Relaxed structures: Co

Biaxial strain was applied to pure Co in the (110) plane. Positive strain is tensile. The atoms and the rest of the lattice relaxed, so that the only stress is the imposed one.

Co (Fm-3m), -0.5% biaxial strain in the (110) plane, spin-polarized, relaxed in PBE (VASP):
{"group": "Immm", "cell": {"a": 2.472, "b": 2.493, "c": 3.497}, "sites": [["Co", "2a", 0, 0, 0]]}

Co (Fm-3m), +0.5% biaxial strain in the (110) plane, spin-polarized, relaxed in PBE (VASP):
{"group": "Immm", "cell": {"a": 2.477, "b": 2.497, "c": 3.532}, "sites": [["Co", "2a", 0, 0, 0]]}

Co (Fm-3m), +1% biaxial strain in the (110) plane, spin-polarized, relaxed in PBE (VASP):
{"group": "Immm", "cell": {"a": 2.469, "b": 2.51, "c": 3.549}, "sites": [["Co", "2a", 0, 0, 0]]}

Co (Fm-3m), +1% biaxial strain in the (110) plane, other dimensions held, spin-polarized, relaxed in PBE (VASP):
{"group": "Immm", "cell": {"a": 2.485, "b": 2.51, "c": 3.549}, "sites": [["Co", "2a", 0, 0, 0]]}
